Relaxed structures: Ca3Ir4Ge4

One point defect at a time was put into Ca3Ir4Ge4: Ca vacancy; Ge-on-Ir antisite; B interstitial. The perfect cell has 33 atoms. Its lattice was held, and the atoms relaxed.

Ca3Ir4Ge4 (I-43m), relaxed in r2SCAN:
{"group": "I-43m", "cell": {"a": 7.582}, "sites": [["Ca", "6b", 0, 0, 0.5], ["Ge", "8c", 0.1868, 0.1868, 0.8132], ["Ir", "8c", 0.1346, 0.1346, 0.1346]]}

Ca3Ir4Ge4 (I-43m), relaxed in PBEsol:
{"group": "I-43m", "cell": {"a": 7.557}, "sites": [["Ca", "6b", 0, 0, 0.5], ["Ge", "8c", 0.1876, 0.1876, 0.1876], ["Ir", "8c", 0.1335, 0.1335, 0.8665]]}

A neutral Ca vacancy in Ca3Ir4Ge4 (I-43m), 33-atom cell, relaxed in r2SCAN:
{"group": "I222", "cell": {"a": 7.582, "b": 7.582, "c": 22.747}, "sites": [["Ca", "2c", 0, 0, 0.5], ["Ca", "2d", 0, 0.5, 0], ["Ca", "4i", 0, 0, 0.1468], ["Ca", "4i", 0, 0, 0.3238], ["Ca", "4j", 0, 0.5, 0.3335], ["Ge", "8k", 0.182, 0.3058, 0.2285], ["Ge", "8k", 0.1945, 0.32, 0.8958], ["Ge", "8k", 0.1975, 0.3189, 0.5596], ["Ir", "8k", 0.1296, 0.364, 0.4543], ["Ir", "8k", 0.1339, 0.3649, 0.7888], ["Ir", "8k", 0.1355, 0.3656, 0.1217]]}

A neutral Ca vacancy in Ca3Ir4Ge4 (I-43m), 33-atom cell, relaxed in PBEsol:
{"group": "I222", "cell": {"a": 7.557, "b": 7.557, "c": 22.672}, "sites": [["Ca", "2c", 0, 0, 0.5], ["Ca", "2d", 0, 0.5, 0], ["Ca", "4i", 0, 0, 0.1663], ["Ca", "4j", 0, 0.5, 0.1744], ["Ca", "4j", 0, 0.5, 0.35], ["Ge", "8k", 0.1833, 0.1938, 0.2712], ["Ge", "8k", 0.194, 0.1818, 0.6039], ["Ge", "8k", 0.1997, 0.1811, 0.9403], ["Ir", "8k", 0.128, 0.1354, 0.0454], ["Ir", "8k", 0.1334, 0.1334, 0.7109], ["Ir", "8k", 0.1339, 0.1339, 0.378]]}

A neutral Ge-on-Ir antisite in Ca3Ir4Ge4 (I-43m), 33-atom cell, relaxed in r2SCAN:
33
Lattice="0 0 -7.5825 0 7.5825 0 11.3737 -3.7912 -3.7912" pbc="T T T"
Ge 10.488 -2.858 -10.44
Ge 9.975 2.181 -9.982
Ge 8.946 -1.382 -8.965
Ge 6.124 1.448 -8.984
Ir 6.569 -1.034 -8.616
Ir 8.567 1.046 -8.56
Ca 3.813 -0.24 -7.822
Ca 3.854 3.606 -7.574
Ca 0.143 3.754 -7.552
Ca 11.357 0.097 -7.485
Ca 7.502 3.797 -7.39
Ir 6.497 0.996 -6.586
Ir 8.567 -0.977 -6.536
Ir 0.981 6.604 -6.538
Ge 1.75 1.347 -6.236
Ge 6.124 -1.402 -6.134
Ge 8.941 1.448 -6.134
Ge 9.975 -2.4 -5.401
Ge 5.263 2.406 -5.177
Ge 2.362 5.207 -5.222
Ir 2.715 2.812 -4.771
Ir 10.283 2.811 -4.772
Ir 4.779 4.795 -4.814
Ca 3.854 0.008 -3.976
Ca 0.143 0.03 -3.828
Ca 7.502 0.192 -3.786
Ca 7.562 3.96 -3.623
Ir 4.779 2.768 -2.787
Ir 2.741 4.852 -2.731
Ge 2.362 2.361 -2.375
Ge 5.147 5.221 -2.362
Ge 1.334 6.159 -1.423
Ir 0.981 1.045 -0.979

A neutral Ge-on-Ir antisite in Ca3Ir4Ge4 (I-43m), 33-atom cell, relaxed in PBEsol:
33
Lattice="0 0 -7.5572 0 7.5572 0 11.3358 -3.7786 -3.7786" pbc="T T T"
Ge 10.451 -2.843 -10.4
Ge 9.938 2.166 -9.947
Ge 6.1 1.446 -8.961
Ge 8.929 -1.385 -8.943
Ir 6.552 -1.022 -8.579
Ir 8.53 1.037 -8.524
Ca 3.804 -0.231 -7.789
Ca 11.32 0.091 -7.467
Ca 3.837 3.605 -7.547
Ca 0.137 3.74 -7.534
Ca 7.478 3.783 -7.378
Ir 6.481 0.99 -6.567
Ir 8.53 -0.967 -6.52
Ir 0.973 6.585 -6.521
Ge 1.749 1.344 -6.213
Ge 6.1 -1.404 -6.112
Ge 8.915 1.449 -6.108
Ge 9.938 -2.389 -5.391
Ge 5.244 2.393 -5.164
Ge 2.35 5.198 -5.207
Ir 4.757 4.777 -4.788
Ir 2.716 2.809 -4.749
Ir 10.256 2.808 -4.749
Ca 3.837 0.01 -3.953
Ca 0.137 0.023 -3.817
Ca 7.478 0.179 -3.774
Ca 7.537 3.937 -3.62
Ir 4.757 2.769 -2.78
Ir 2.739 4.828 -2.729
Ge 2.35 2.35 -2.36
Ge 5.139 5.209 -2.348
Ge 1.336 6.136 -1.421
Ir 0.973 1.036 -0.972

A neutral B interstitial in Ca3Ir4Ge4 (I-43m), 33-atom cell, relaxed in r2SCAN:
34
Lattice="0 0 -7.5825 0 7.5825 0 11.3737 -3.7912 -3.7912" pbc="T T T"
Ir 10.368 -2.683 -10.314
Ge 9.942 2.306 -9.959
Ge 8.924 -1.388 -8.972
Ge 6.131 1.466 -9.03
Ir 6.517 -1.046 -8.635
Ir 8.494 1.107 -8.517
Ca 3.641 -0.137 -7.995
Ca 11.338 3.662 -7.644
Ca 3.931 3.788 -7.646
Ca 7.671 3.793 -7.111
Ir 6.024 0.993 -6.629
Ir 0.966 6.524 -6.641
Ir 8.498 -0.907 -6.536
Ge 1.409 1.364 -6.259
Ge 6.096 -1.398 -6.17
Ge 9.176 1.363 -6.215
B 4.306 1.674 -6.011
Ge 2.361 5.181 -5.306
Ge 9.82 -2.356 -5.206
Ir 2.95 2.677 -4.989
Ge 5.913 2.659 -4.895
Ir 10.189 2.837 -4.761
Ir 4.802 4.807 -4.797
Ca 0.014 3.587 -4.093
Ca 3.827 -0.021 -4.003
Ca 7.662 0.201 -3.81
Ca 7.62 4.053 -3.094
Ir 2.645 4.764 -2.871
Ir 4.733 2.781 -2.785
Ge 2.312 2.336 -2.433
Ge 5.027 5.295 -2.377
Ge 1.252 6.125 -1.521
Ir 0.908 0.984 -1.115
Ca 0.051 3.749 -0.244

A neutral B interstitial in Ca3Ir4Ge4 (I-43m), 33-atom cell, relaxed in PBEsol:
34
Lattice="0 0 -7.5572 0 7.5572 0 11.3358 -3.7786 -3.7786" pbc="T T T"
Ir 10.345 -2.686 -10.275
Ge 9.854 2.34 -9.911
Ge 6.084 1.454 -9.007
Ge 8.912 -1.366 -8.948
Ir 6.504 -1.031 -8.612
Ir 8.447 1.088 -8.481
Ca 3.627 -0.237 -7.882
Ca 3.894 3.68 -7.624
Ca 7.649 3.794 -7.213
Ir 6.019 0.978 -6.612
Ir 0.93 6.501 -6.619
Ir 8.448 -0.895 -6.507
Ge 1.423 1.357 -6.232
Ge 9.116 1.385 -6.191
Ge 6.076 -1.415 -6.139
B 4.299 1.644 -5.958
Ge 2.33 5.153 -5.295
Ge 9.818 -2.33 -5.217
Ir 2.936 2.659 -4.939
Ge 5.956 2.666 -4.908
Ir 4.753 4.774 -4.791
Ir 10.152 2.843 -4.739
Ca 0.007 3.576 -4.024
Ca 3.865 -0.036 -3.948
Ca 7.642 0.295 -3.791
Ca 0.006 7.422 -3.84
Ca 7.599 4.21 -3.237
Ir 2.638 4.728 -2.864
Ir 4.735 2.788 -2.808
Ge 2.317 2.298 -2.433
Ge 5.007 5.255 -2.346
Ge 1.238 6.081 -1.512
Ir 0.914 0.97 -1.092
Ca 0.026 3.741 -0.185
